Trigonal MgHg2S3 from first principles

MgHg2S3 was derived from PbHg2Se3 (P-3m1; itself made from PbSn2Se3 by substitution) by replacing Pb by Mg, then replacing Se by S.

How was it computed?
Structure relaxed by r2SCAN in the program VASP. Relaxed separately: PBEsol (VASP) and the machine-learned potential PET-OMAD-S.

Computing times, on virtual CPUs of a shared Intel Xeon server
Method | k-points | One run
r2SCAN (VASP) | 11×11×4 | not given
r2SCAN (GPAW) | 11×11×4 | 2.8 min on 6 CPUs
PBEsol (VASP) | 11×11×4 | not given
LAK (VASP) | 11×11×4 | not given
SCAN+rVV10 (VASP) | 11×11×4 | not given
HSE06 (VASP) | 10×10×4 | not given
PET-OMAD-S | n/a | under 1 s on 1 CPU
One run is the wall time to compute the 6-atom cell from scratch, at fixed geometry with those k-points, plus any analysis of its bands, orbitals and charges, which differs between methods. HSE06 (VASP) takes its exact exchange from every second k-point along each axis.

A machine-learned potential finds that this structure, once disturbed, distorts and gains at least 124 meV per atom. The formation energy's elemental references include the S8 molecule. The density of states is a broadened average over interpolated bands, and can be 20% or more from the value at the Fermi level itself. A review of the runs doubts the density of states, as the average over energy may be far from the value at the Fermi level itself, and can even change the other way.

Where are the atoms?
data_MgHg2S3
_symmetry_space_group_name_H-M 'P-3m1'
_symmetry_Int_Tables_number 164
_cell_length_a 3.842
_cell_length_b 3.842
_cell_length_c 9.43
_cell_angle_alpha 90
_cell_angle_beta 90
_cell_angle_gamma 120
loop_
_atom_site_label
_atom_site_fract_x
_atom_site_fract_y
_atom_site_fract_z
S1 0.3333 0.6667 0.151
S2 0 0 0.5
Hg1 0.6667 0.3333 0.3282
Mg1 0 0 0

What does the calculation predict?
Property | Method and value
Formation energy (eV/atom) | r2SCAN gives −0.540, PBEsol gives −0.478, PET-OMAD-S gives −0.499
Volume per atom (Å³) | r2SCAN gives 20.09, PBEsol gives 19.56, PET-OMAD-S gives 19.39
Bulk modulus (GPa) | PET-OMAD-S gives 73
Density of states at E_F (states/eV per atom) | r2SCAN gives 0.28, PBEsol gives 0.34

It has no band gap in r2SCAN, and the states at the Fermi level are mainly S p and Hg d. In GPAW, r2SCAN gives a formation energy of −0.601 eV/atom. Local-orbital PBEsol in the program SIESTA disagrees on the formation energy, giving −0.816 eV/atom.

What is known of its stability?
At 0 K, PET-OMAD-S finds it unstable, with imaginary vibration at the zone centre (down to 93i cm⁻¹).